Relaxed structures: LiGaO2

The crystal structure of LiGaO2 was changed from Pna21 to P4/mmm or R-3m. The composition was held, and the atoms and the lattice relaxed within each structure's symmetry.

LiGaO2 (Pna21), relaxed in LDA (GPAW):
{"group": "Pna2_1", "cell": {"a": 5.412, "b": 6.361, "c": 5.0}, "sites": [["Ga", "4a", 0.0839, 0.1261, 0.0037], ["Li", "4a", 0.0816, 0.6243, 0.9999], ["O", "4a", 0.0736, 0.1169, 0.3793], ["O", "4a", 0.0873, 0.6334, 0.3903]]}

LiGaO2 (P4/mmm), relaxed in PBE (ABINIT):
{"group": "P4/mmm", "cell": {"a": 2.998, "c": 3.845}, "sites": [["Ga", "1b", 0, 0, 0.5], ["Li", "1c", 0.5, 0.5, 0], ["O", "1a", 0, 0, 0], ["O", "1d", 0.5, 0.5, 0.5]]}

LiGaO2 (P4/mmm), relaxed in LDA (GPAW):
{"group": "P4/mmm", "cell": {"a": 2.928, "c": 3.849}, "sites": [["Ga", "1b", 0, 0, 0.5], ["Li", "1c", 0.5, 0.5, 0], ["O", "1a", 0, 0, 0], ["O", "1d", 0.5, 0.5, 0.5]]}

LiGaO2 (R-3m), relaxed in PBE (ABINIT):
{"group": "R-3m", "cell": {"a": 2.946, "c": 14.612}, "sites": [["Ga", "3b", 0, 0, 0.5], ["Li", "3a", 0, 0, 0], ["O", "6c", 0, 0, 0.2417]]}
